Relaxed structures: MgZn7SeTe7

One point defect at a time was put into MgZn7SeTe7: Zn vacancy (site 1 of 7); Te vacancy (site 7 of 7); Te interstitial. The perfect cell has 32 atoms. Its lattice was held, and the atoms relaxed.

MgZn7SeTe7 (Cm), relaxed in r2SCAN:
{"group": "Cm", "cell": {"a": 29.238, "b": 4.309, "c": 7.454, "beta": 104.64}, "sites": [["Mg", "2a", 0.1207, 0, 0.4347], ["Se", "2a", 0.0915, 0.5, 0.2483], ["Te", "2a", 0.093, 0, 0.7683], ["Te", "2a", 0.2174, 0.5, 0.0552], ["Te", "2a", 0.2196, 0, 0.5525], ["Te", "2a", 0.3434, 0, 0.0126], ["Te", "2a", 0.3451, 0.5, 0.5108], ["Te", "2a", 0.4686, 0, 0.8035], ["Te", "2a", 0.4711, 0.5, 0.3021], ["Zn", "2a", 0.0037, 0.5, 0.1666], ["Zn", "2a", 0.1231, 0.5, 0.9691], ["Zn", "2a", 0.2492, 0, 0.9188], ["Zn", "2a", 0.2518, 0.5, 0.4194], ["Zn", "2a", 0.3751, 0, 0.7111], ["Zn", "2a", 0.3769, 0.5, 0.2081], ["Zn", "2a", 0.4999, 0.5, 0.6689]]}

MgZn7SeTe7 (started in Cm), relaxed in PBEsol (doubtful: it relaxed to a cell whose proportions differ from the given one's by over 8%):
32
Lattice="-1.8683 -4.2782 7.1614 1.8683 -4.2782 -7.1614 14.5045 2.1391 0.0012" pbc="T T T"
Zn 12.416 -2.139 -5.67
Te 14.97 -2.139 -4.997
Zn 8.393 -2.139 -4.156
Mg 4.559 -4.278 -4.048
Te 10.93 -2.139 -3.503
Te 7.216 -4.278 -3.197
Zn 15.117 -2.139 -2.371
Zn 11.417 -4.278 -2.068
Zn 11.417 0 -2.068
Te 3.127 -4.278 -1.655
Te 13.957 -4.279 -1.409
Te 13.957 0 -1.409
Zn 7.38 -4.278 -0.576
Zn 7.38 0 -0.576
Zn 3.631 -6.417 -0.223
Zn 3.631 -2.139 -0.223
Te 9.938 -4.278 0.094
Te 9.938 0 0.094
Te 6.201 -6.418 0.399
Te 6.201 -2.139 0.399
Zn -0.21 -6.418 1.188
Zn -0.21 -2.139 1.188
Zn 10.548 -2.139 1.491
Se 2.185 -6.417 1.766
Se 2.185 -2.139 1.766
Te 13.102 -2.139 2.164
Zn 6.525 -2.139 3.006
Mg 2.69 -4.278 3.113
Te 9.062 -2.139 3.659
Te 5.348 -4.278 3.964
Zn 13.249 -2.139 4.79
Te 1.259 -4.278 5.507

A neutral Zn vacancy (site 1 of 7) in MgZn7SeTe7 (Cm), 32-atom cell, relaxed in r2SCAN:
31
Lattice="-1.8835 -4.3087 7.2118 1.8835 -4.3087 -7.2118 14.6192 2.1543 0.0003" pbc="T T T"
Zn 12.574 -2.154 -5.735
Te 15.087 -2.153 -5.019
Zn 8.454 -2.16 -4.189
Mg 4.5 -4.309 -3.969
Te 11.024 -2.161 -3.544
Te 7.244 -4.307 -3.223
Zn 11.599 -4.318 -2.073
Zn 11.593 0.001 -2.077
Te 2.934 -4.311 -1.654
Te 14.132 -4.237 -1.46
Te 14.127 -0.067 -1.46
Zn 7.448 -4.303 -0.586
Zn 7.436 -0.004 -0.591
Zn 3.636 -6.387 -0.239
Zn 3.63 -2.233 -0.239
Te 10.039 -4.301 0.077
Te 10.031 -0.005 0.073
Te 6.254 -6.458 0.395
Te 6.245 -2.157 0.397
Zn -0.195 -6.489 1.168
Zn -0.198 -2.126 1.167
Zn 10.657 -2.151 1.505
Se 2.202 -6.479 1.811
Se 2.199 -2.138 1.811
Te 13.221 -2.153 2.178
Zn 6.563 -2.149 3.023
Mg 2.664 -4.309 3.142
Te 9.136 -2.155 3.681
Te 5.372 -4.31 3.979
Zn -1.265 -4.307 4.862
Te 1.27 -4.31 5.577

A neutral Zn vacancy (site 1 of 7) in MgZn7SeTe7 (Cm), 32-atom cell, relaxed in PBEsol (doubtful: it relaxed to a cell whose proportions differ from the given one's by over 8%):
31
Lattice="-1.8683 -4.2782 7.1614 1.8683 -4.2782 -7.1614 14.5045 2.1391 0.0012" pbc="T T T"
Zn 12.491 -2.143 -5.685
Te 14.976 -2.14 -4.928
Zn 8.385 -2.144 -4.163
Mg 4.443 -4.278 -3.913
Te 10.934 -2.142 -3.523
Te 7.19 -4.279 -3.198
Zn 11.525 -4.279 -2.063
Zn 11.516 0 -2.064
Te 2.829 -4.277 -1.634
Te 14.048 -4.166 -1.471
Te 14.041 -0.11 -1.47
Zn 7.407 -4.274 -0.581
Zn 7.385 -0.005 -0.585
Zn 3.608 -6.331 -0.24
Zn 3.604 -2.223 -0.238
Te 9.975 -4.276 0.076
Te 9.96 -0.004 0.073
Te 6.202 -6.41 0.389
Te 6.196 -2.146 0.393
Zn -0.21 -6.457 1.146
Zn -0.211 -2.1 1.145
Zn 10.583 -2.138 1.494
Se 2.176 -6.442 1.787
Se 2.173 -2.114 1.788
Te 13.125 -2.139 2.165
Zn 6.522 -2.135 3.001
Mg 2.63 -4.278 3.116
Te 9.075 -2.137 3.657
Te 5.333 -4.277 3.953
Zn 13.233 -2.14 4.837
Te 1.253 -4.278 5.548

A neutral Te vacancy (site 7 of 7) in MgZn7SeTe7 (Cm), 32-atom cell, relaxed in r2SCAN:
31
Lattice="-1.8835 -4.3087 7.2118 1.8835 -4.3087 -7.2118 14.6192 2.1543 0.0003" pbc="T T T"
Zn 12.853 -2.155 -5.216
Zn 8.376 -2.159 -4.103
Mg 4.554 -4.319 -4.014
Zn 14.472 -2.153 -3.355
Te 10.884 -2.156 -3.322
Te 7.231 -4.334 -3.142
Zn 11.427 -4.339 -1.932
Zn 11.409 0.032 -1.93
Te 2.919 -4.305 -1.792
Te 14.061 -4.279 -1.558
Te 14.048 -0.028 -1.56
Zn 7.527 -4.347 -0.482
Zn 7.497 0.039 -0.461
Zn 3.734 -2.261 -0.351
Zn 3.692 -6.357 -0.342
Te 10.089 -4.44 0.322
Te 10.071 0.134 0.326
Te 6.298 -2.171 0.424
Te 6.231 -6.445 0.47
Zn 0.076 -6.005 0.888
Zn 0.091 -2.615 0.877
Zn 10.545 -2.152 1.508
Se 2.289 -2.172 1.74
Se 2.271 -6.451 1.758
Te 13.198 -2.147 2.179
Zn 6.562 -2.149 3.058
Mg 2.751 -4.305 3.167
Te 9.11 -2.152 3.759
Te 5.386 -4.283 4.092
Zn -1.201 -4.312 4.869
Te 1.311 -4.31 5.558

A neutral Te vacancy (site 7 of 7) in MgZn7SeTe7 (Cm), 32-atom cell, relaxed in PBEsol (doubtful: it relaxed to a cell whose proportions differ from the given one's by over 8%):
31
Lattice="-1.8683 -4.2782 7.1614 1.8683 -4.2782 -7.1614 14.5045 2.1391 0.0012" pbc="T T T"
Zn 12.811 -2.141 -5.139
Zn 8.319 -2.141 -4.086
Mg 4.525 -4.291 -3.987
Te 10.816 -2.14 -3.304
Zn 14.463 -2.136 -3.292
Te 7.19 -4.301 -3.112
Zn 11.327 -4.309 -1.914
Zn 11.303 0.032 -1.909
Te 2.827 -4.273 -1.816
Te 13.942 -4.241 -1.548
Te 13.924 -0.037 -1.55
Zn 7.486 -4.321 -0.47
Zn 3.639 -6.305 -0.362
Zn 3.693 -2.251 -0.371
Zn 7.436 0.042 -0.448
Te 10.022 -4.428 0.34
Te 9.991 0.154 0.344
Te 6.242 -2.162 0.409
Te 6.163 -6.392 0.457
Zn 0.05 -5.963 0.894
Zn 0.073 -2.597 0.88
Zn 10.457 -2.135 1.491
Se 2.252 -6.41 1.724
Se 2.278 -2.156 1.703
Te 13.073 -2.128 2.183
Zn 6.509 -2.136 3.027
Mg 2.737 -4.277 3.131
Te 9.038 -2.137 3.731
Te 5.359 -4.255 4.073
Zn -1.206 -4.284 4.848
Te 1.298 -4.28 5.51

A neutral Te interstitial in MgZn7SeTe7 (Cm), 32-atom cell, relaxed in r2SCAN:
33
Lattice="-1.8835 -4.3087 7.2118 1.8835 -4.3087 -7.2118 14.6192 2.1543 0.0003" pbc="T T T"
Zn 12.485 -2.199 -5.686
Te 15.039 -2.218 -5.045
Mg 4.698 -4.304 -4.113
Zn 8.523 -2.294 -4.107
Te 11.004 -2.163 -3.478
Te 7.426 -4.592 -3.228
Te 6.352 -1.678 -2.949
Zn 0.663 -4.345 -2.408
Zn 11.468 -4.34 -2.072
Zn 11.522 -0.045 -2.001
Te 3.203 -4.331 -1.721
Te 14.028 -4.337 -1.508
Te 14.077 -0.065 -1.415
Zn 7.44 -4.322 -0.578
Zn 7.369 0.157 -0.303
Zn 3.586 -6.49 -0.247
Zn 3.641 -2.179 -0.234
Te 10.01 -4.349 0.117
Te 9.973 -0.035 0.13
Te 6.264 -2.165 0.461
Te 6.141 -6.317 0.606
Zn 14.279 -4.401 1.089
Zn -0.206 -2.185 1.191
Zn 10.66 -2.195 1.504
Se 2.019 -6.584 1.639
Se 2.186 -2.17 1.764
Te 13.215 -2.206 2.155
Zn 6.792 -2.428 2.944
Mg 2.501 -4.421 2.994
Te 9.226 -2.233 3.723
Te 4.888 -3.271 4.434
Zn 13.319 -2.207 4.816
Te 1.22 -4.341 5.522

A neutral Te interstitial in MgZn7SeTe7 (Cm), 32-atom cell, relaxed in PBEsol (doubtful: it relaxed to a cell whose proportions differ from the given one's by over 8%):
33
Lattice="-1.8683 -4.2782 7.1614 1.8683 -4.2782 -7.1614 14.5045 2.1391 0.0012" pbc="T T T"
Zn 12.38 -2.184 -5.637
Te 14.919 -2.199 -5.01
Mg 4.702 -4.252 -4.08
Zn 8.431 -2.226 -4.051
Te 10.911 -2.138 -3.446
Te 7.413 -4.571 -3.201
Te 6.238 -1.701 -2.893
Zn 0.668 -4.314 -2.395
Zn 11.359 -4.306 -2.058
Zn 11.441 -0.046 -1.97
Te 3.191 -4.298 -1.713
Te 13.91 -4.303 -1.517
Te 13.978 -0.065 -1.403
Zn 7.384 -4.3 -0.574
Zn 3.572 -6.441 -0.255
Zn 7.308 0.143 -0.307
Zn 3.624 -2.162 -0.241
Te 9.932 -4.316 0.129
Te 9.892 -0.035 0.137
Te 6.219 -2.161 0.458
Te 6.095 -6.276 0.609
Zn 14.153 -4.371 1.062
Zn -0.199 -2.16 1.183
Zn 10.582 -2.176 1.502
Se 1.998 -6.546 1.601
Se 2.18 -2.129 1.741
Te 13.125 -2.188 2.139
Mg 2.454 -4.386 2.935
Zn 6.742 -2.47 2.931
Te 9.162 -2.223 3.707
Te 4.804 -3.238 4.411
Zn 13.219 -2.19 4.782
Te 1.225 -4.307 5.474
